Relaxed structures: NiSi

The crystal structure of NiSi was changed from Pnma to rocksalt, wurtzite, P213 or zinc blende. The composition was held, and the atoms and the lattice relaxed within each structure's symmetry.

NiSi (Fm-3m), unstable to distortion according to a learned potential, relaxed in LDA (SIESTA):
{"group": "Fm-3m", "cell": {"a": 4.656}, "sites": [["Ni", "4a", 0, 0, 0], ["Si", "4b", 0, 0, 0.5]]}

NiSi (P63/mmc), unstable to distortion according to a learned potential, relaxed in LDA (SIESTA):
{"group": "P6_3/mmc", "cell": {"a": 3.912, "c": 4.444}, "sites": [["Ni", "2d", "1/3", "2/3", 0.75], ["Si", "2c", "1/3", "2/3", 0.25]]}

NiSi (F-43m), unstable to distortion according to a learned potential, relaxed in PBE (VASP):
{"group": "F-43m", "cell": {"a": 5.149}, "sites": [["Ni", "4a", 0, 0, 0], ["Si", "4d", 0.25, 0.25, 0.75]]}

NiSi (F-43m), unstable to distortion according to a learned potential, relaxed in LDA (SIESTA):
{"group": "F-43m", "cell": {"a": 5.052}, "sites": [["Ni", "4a", 0, 0, 0], ["Si", "4d", 0.25, 0.25, 0.75]]}
